Relaxed structures: CaZrPbO5

A uniaxial stress strained CaZrPbO5 along [100]. Positive strain is tensile. The atoms and the rest of the lattice relaxed, so that the only stress is the imposed one.

CaZrPbO5 (P-1), relaxed in r2SCAN+rVV10:
{"group": "P-1", "cell": {"a": 5.508, "b": 6.331, "c": 7.589, "alpha": 108.45, "beta": 92.22, "gamma": 114.26}, "sites": [["Ca", "2i", 0.3423, 0.7093, 0.2416], ["O", "2i", 0.0131, 0.6643, 0.8626], ["O", "2i", 0.1828, 0.0104, 0.2581], ["O", "2i", 0.2604, 0.8559, 0.5591], ["O", "2i", 0.3172, 0.3559, 0.6391], ["O", "2i", 0.4059, 0.185, 0.9783], ["Pb", "2i", 0.3692, 0.7193, 0.7507], ["Zr", "1a", 0, 0, 0], ["Zr", "1b", 0, 0, 0.5]]}

CaZrPbO5 (P-1), -1.2% uniaxial strain along [100], relaxed in r2SCAN:
{"group": "P-1", "cell": {"a": 5.458, "b": 6.365, "c": 7.641, "alpha": 108.5, "beta": 92.08, "gamma": 114.02}, "sites": [["Ca", "2i", 0.3409, 0.7084, 0.2389], ["O", "2i", 0.0134, 0.6658, 0.862], ["O", "2i", 0.1819, 0.0098, 0.2577], ["O", "2i", 0.2612, 0.856, 0.5592], ["O", "2i", 0.3167, 0.3548, 0.6384], ["O", "2i", 0.4074, 0.1879, 0.9812], ["Pb", "2i", 0.3703, 0.7174, 0.7481], ["Zr", "1a", 0, 0, 0], ["Zr", "1b", 0, 0, 0.5]]}

CaZrPbO5 (P-1), -1.2% uniaxial strain along [100], relaxed in PBEsol:
{"group": "P-1", "cell": {"a": 5.442, "b": 6.348, "c": 7.63, "alpha": 108.57, "beta": 91.89, "gamma": 114.15}, "sites": [["Ca", "2i", 0.3436, 0.7113, 0.2437], ["O", "2i", 0.0073, 0.6636, 0.8614], ["O", "2i", 0.1831, 0.0103, 0.2575], ["O", "2i", 0.2612, 0.8579, 0.5593], ["O", "2i", 0.3149, 0.3548, 0.6398], ["O", "2i", 0.407, 0.1824, 0.9761], ["Pb", "2i", 0.3699, 0.7202, 0.7512], ["Zr", "1a", 0, 0, 0], ["Zr", "1b", 0, 0, 0.5]]}

CaZrPbO5 (P-1), -1.2% uniaxial strain along [100], relaxed in r2SCAN+rVV10:
{"group": "P-1", "cell": {"a": 5.441, "b": 6.35, "c": 7.613, "alpha": 108.66, "beta": 92.02, "gamma": 113.96}, "sites": [["Ca", "2i", 0.3398, 0.7073, 0.2375], ["O", "2i", 0.0148, 0.6655, 0.8621], ["O", "2i", 0.1821, 0.0096, 0.2575], ["O", "2i", 0.2608, 0.8549, 0.558], ["O", "2i", 0.319, 0.3546, 0.6372], ["O", "2i", 0.4074, 0.1889, 0.9812], ["Pb", "2i", 0.3715, 0.7172, 0.7468], ["Zr", "1a", 0, 0, 0], ["Zr", "1b", 0, 0, 0.5]]}

CaZrPbO5 (P-1), +1.2% uniaxial strain along [100], relaxed in r2SCAN:
{"group": "P-1", "cell": {"a": 5.591, "b": 6.327, "c": 7.593, "alpha": 108.1, "beta": 92.54, "gamma": 114.53}, "sites": [["Ca", "2i", 0.3455, 0.7119, 0.2464], ["O", "2i", 0.0102, 0.6636, 0.8624], ["O", "2i", 0.1817, 0.0102, 0.2585], ["O", "2i", 0.2607, 0.8579, 0.5611], ["O", "2i", 0.3139, 0.3571, 0.6412], ["O", "2i", 0.4045, 0.1811, 0.9765], ["Pb", "2i", 0.3654, 0.7209, 0.7551], ["Zr", "1a", 0, 0, 0], ["Zr", "1b", 0, 0, 0.5]]}

CaZrPbO5 (P-1), +1.2% uniaxial strain along [100], relaxed in PBEsol:
{"group": "P-1", "cell": {"a": 5.575, "b": 6.307, "c": 7.581, "alpha": 108.2, "beta": 92.26, "gamma": 114.68}, "sites": [["Ca", "2i", 0.348, 0.7141, 0.2509], ["O", "2i", 0.0046, 0.6616, 0.8619], ["O", "2i", 0.1837, 0.011, 0.2583], ["O", "2i", 0.2599, 0.8594, 0.5608], ["O", "2i", 0.3125, 0.3572, 0.6425], ["O", "2i", 0.4038, 0.1759, 0.9714], ["Pb", "2i", 0.3656, 0.7242, 0.758], ["Zr", "1a", 0, 0, 0], ["Zr", "1b", 0, 0, 0.5]]}

CaZrPbO5 (P-1), +1.2% uniaxial strain along [100], relaxed in r2SCAN+rVV10:
{"group": "P-1", "cell": {"a": 5.574, "b": 6.31, "c": 7.567, "alpha": 108.21, "beta": 92.44, "gamma": 114.53}, "sites": [["Ca", "2i", 0.3446, 0.7111, 0.2455], ["O", "2i", 0.0114, 0.6633, 0.8629], ["O", "2i", 0.1828, 0.0107, 0.2585], ["O", "2i", 0.26, 0.8568, 0.5601], ["O", "2i", 0.3158, 0.3571, 0.6405], ["O", "2i", 0.4045, 0.1816, 0.9759], ["Pb", "2i", 0.3667, 0.7211, 0.7544], ["Zr", "1a", 0, 0, 0], ["Zr", "1b", 0, 0, 0.5]]}

CaZrPbO5 (P-1), +2.4% uniaxial strain along [100], relaxed in r2SCAN:
{"group": "P-1", "cell": {"a": 5.657, "b": 6.307, "c": 7.57, "alpha": 107.86, "beta": 92.84, "gamma": 114.72}, "sites": [["Ca", "2i", 0.3475, 0.7135, 0.2499], ["O", "2i", 0.0084, 0.6625, 0.8623], ["O", "2i", 0.18, 0.0092, 0.2588], ["O", "2i", 0.2608, 0.8585, 0.5618], ["O", "2i", 0.3129, 0.3581, 0.642], ["O", "2i", 0.4032, 0.1782, 0.9747], ["Pb", "2i", 0.3623, 0.7218, 0.7584], ["Zr", "1a", 0, 0, 0], ["Zr", "1b", 0, 0, 0.5]]}

CaZrPbO5 (P-1), +2.4% uniaxial strain along [100], relaxed in PBEsol:
{"group": "P-1", "cell": {"a": 5.641, "b": 6.286, "c": 7.558, "alpha": 107.96, "beta": 92.5, "gamma": 114.91}, "sites": [["Ca", "2i", 0.35, 0.7153, 0.2543], ["O", "2i", 0.0032, 0.6605, 0.8619], ["O", "2i", 0.1828, 0.0106, 0.2585], ["O", "2i", 0.2595, 0.8598, 0.5613], ["O", "2i", 0.3116, 0.3583, 0.6435], ["O", "2i", 0.4024, 0.1731, 0.9695], ["Pb", "2i", 0.363, 0.7255, 0.7612], ["Zr", "1a", 0, 0, 0], ["Zr", "1b", 0, 0, 0.5]]}

CaZrPbO5 (P-1), +2.4% uniaxial strain along [100], relaxed in r2SCAN+rVV10:
{"group": "P-1", "cell": {"a": 5.64, "b": 6.289, "c": 7.544, "alpha": 107.95, "beta": 92.71, "gamma": 114.76}, "sites": [["Ca", "2i", 0.3469, 0.7127, 0.2494], ["O", "2i", 0.0094, 0.6621, 0.863], ["O", "2i", 0.1818, 0.0102, 0.2588], ["O", "2i", 0.2599, 0.8575, 0.5609], ["O", "2i", 0.3145, 0.3582, 0.6416], ["O", "2i", 0.4032, 0.1785, 0.9738], ["Pb", "2i", 0.3638, 0.7224, 0.7579], ["Zr", "1a", 0, 0, 0], ["Zr", "1b", 0, 0, 0.5]]}

CaZrPbO5 (P-1), +2.4% uniaxial strain along [100], other dimensions held, relaxed in r2SCAN:
{"group": "P-1", "cell": {"a": 5.657, "b": 6.373, "c": 7.617, "alpha": 108.19, "beta": 92.35, "gamma": 114.8}, "sites": [["Ca", "2i", 0.3486, 0.7134, 0.2493], ["O", "2i", 0.0071, 0.664, 0.8602], ["O", "2i", 0.1794, 0.0079, 0.258], ["O", "2i", 0.2617, 0.8612, 0.5632], ["O", "2i", 0.3112, 0.3579, 0.642], ["O", "2i", 0.4045, 0.1789, 0.9772], ["Pb", "2i", 0.3627, 0.7216, 0.7565], ["Zr", "1a", 0, 0, 0], ["Zr", "1b", 0, 0, 0.5]]}

CaZrPbO5 (P-1), +2.4% uniaxial strain along [100], other dimensions held, relaxed in PBEsol:
{"group": "P-1", "cell": {"a": 5.641, "b": 6.354, "c": 7.605, "alpha": 108.27, "beta": 92.12, "gamma": 114.94}, "sites": [["Ca", "2i", 0.3508, 0.7153, 0.2534], ["O", "2i", 0.002, 0.6622, 0.8598], ["O", "2i", 0.1823, 0.0094, 0.2579], ["O", "2i", 0.2605, 0.8625, 0.5625], ["O", "2i", 0.3097, 0.3579, 0.6438], ["O", "2i", 0.4034, 0.1735, 0.9719], ["Pb", "2i", 0.3632, 0.7251, 0.7594], ["Zr", "1a", 0, 0, 0], ["Zr", "1b", 0, 0, 0.5]]}

CaZrPbO5 (P-1), +2.4% uniaxial strain along [100], other dimensions held, relaxed in r2SCAN+rVV10:
{"group": "P-1", "cell": {"a": 5.64, "b": 6.357, "c": 7.59, "alpha": 108.32, "beta": 92.27, "gamma": 114.77}, "sites": [["Ca", "2i", 0.3477, 0.7125, 0.2483], ["O", "2i", 0.0081, 0.6635, 0.8605], ["O", "2i", 0.1809, 0.0086, 0.258], ["O", "2i", 0.261, 0.8602, 0.5622], ["O", "2i", 0.3128, 0.3579, 0.6417], ["O", "2i", 0.4044, 0.1791, 0.9764], ["Pb", "2i", 0.3641, 0.722, 0.7558], ["Zr", "1a", 0, 0, 0], ["Zr", "1b", 0, 0, 0.5]]}
